Crystal record: Pt2IrAg (C2/m)

Pt2IrAg was derived from Ru2IrAg (C2/m; itself made from RuIr by substitution) by replacing Ru by Pt.

VASP relaxed the cell in PBEsol, with PBE PAW potentials (Ag, Ir, Pt), a 500 eV cutoff, Gaussian smearing of 0.1 eV. A copy was also relaxed with the machine-learned potential SevenNet-l3i5.

Computing times, on virtual CPUs of a shared server
Method | k-points | One run
PBEsol (VASP) | 15×15×8 | 4.7 min on 1 CPU
SevenNet-l3i5 | n/a | under 1 s on 1 CPU
One run is the wall time to compute the 4-atom cell from scratch, at fixed geometry with those k-points, plus any analysis of its bands, orbitals and charges, which differs between methods.

The density of states is a broadened average over interpolated bands, and can be 20% or more from the value at the Fermi level itself. The Fermi velocity is from interpolated bands, which at times puts it 10 to 20% too low.

Monoclinic, C2/m (No. 12), with a = 9.144 Å, b = 2.744 Å, c = 4.881 Å, β = 99.6°
Pt 4i (0.744, 0, 0.241)
Ag 2d (0, 1/2, 1/2)
Ir 2a (0, 0, 0)

Property | Method and value
Formation energy (eV/atom) | PBEsol gives 0.185, SevenNet-l3i5 gives 0.172
Volume per atom (Å³) | PBEsol gives 15.09, SevenNet-l3i5 gives 15.88
Bulk modulus (GPa) | SevenNet-l3i5 gives 171
Density of states at E_F (states/eV per atom) | PBEsol gives 1.36
Mean Fermi velocity (10⁵ m/s) | PBEsol gives 2.7

It has no band gap in PBEsol, and the states at the Fermi level are mainly Pt d and Ir d.

At 0 K, SevenNet-l3i5 finds no imaginary vibration in a supercell of 32 atoms. In PBEsol it is unstable against its elements.